Relaxed structures: PdPtCl4

Sheets with different numbers of (100) layers were taken from layered PdPtCl4, stacked as in the bulk. Indices refer to the conventional cell of the ordered crystal (Pc). Each sheet stands free in vacuum, and its atoms and in-plane lattice relaxed.

PdPtCl4 (Pc), relaxed in PBE+D3(BJ):
{"group": "Pc", "cell": {"a": 5.058, "b": 8.692, "c": 6.25, "beta": 95.32}, "sites": [["Cl", "2a", 0.0006, 0.2025, 0.2581], ["Cl", "2a", 0.4899, 0.056, 0.8884], ["Cl", "2a", 0.5101, 0.4454, 0.113], ["Cl", "2a", 0.9987, 0.2992, 0.7407], ["Pd", "2a", 0.252, 0.1215, 0.5678], ["Pt", "2a", 0.7486, 0.3795, 0.432]]}

A sheet of PdPtCl4 (Pc), 1 layer, relaxed in PBE+D3(BJ):
12
Lattice="6.3385 0 0 0 7.8792 0 0 0 18.0302" pbc="T T F"
Cl 4.278 0.429 6.342
Cl 1.108 7.45 6.342
Pd 6.11 0.943 7.654
Pd 2.941 6.936 7.654
Cl 4.832 2.394 8.953
Cl 1.663 5.485 8.953
Cl 1.514 1.565 9.069
Cl 4.684 6.314 9.069
Pt 0.227 2.997 10.373
Pt 3.396 4.882 10.373
Cl 2.054 3.524 11.675
Cl 5.223 4.356 11.675

A sheet of PdPtCl4 (Pc), 2 layers, relaxed in PBE+D3(BJ):
24
Lattice="6.2675 0 0 0 8.5222 0 0 0 23.6331" pbc="T T F"
Cl 4.798 0.484 6.855
Cl 1.664 8.038 6.855
Pd 0.422 1.062 8.053
Pd 3.556 7.46 8.053
Cl 2.25 1.872 9.238
Cl 5.512 2.712 9.199
Cl 2.378 5.811 9.199
Cl 5.384 6.65 9.238
Pt 0.998 3.281 10.612
Pt 4.132 5.241 10.612
Cl 4.424 0.474 11.741
Cl 1.29 8.048 11.741
Cl 2.845 3.806 11.885
Cl 5.979 4.716 11.885
Pd 0.018 0.986 13.009
Pd 3.152 7.536 13.009
Cl 1.774 1.535 14.441
Cl 5.038 2.395 14.393
Cl 1.904 6.127 14.393
Cl 4.908 6.988 14.441
Pt 0.593 3.186 15.575
Pt 3.727 5.337 15.575
Cl 2.486 3.783 16.748
Cl 5.62 4.739 16.748
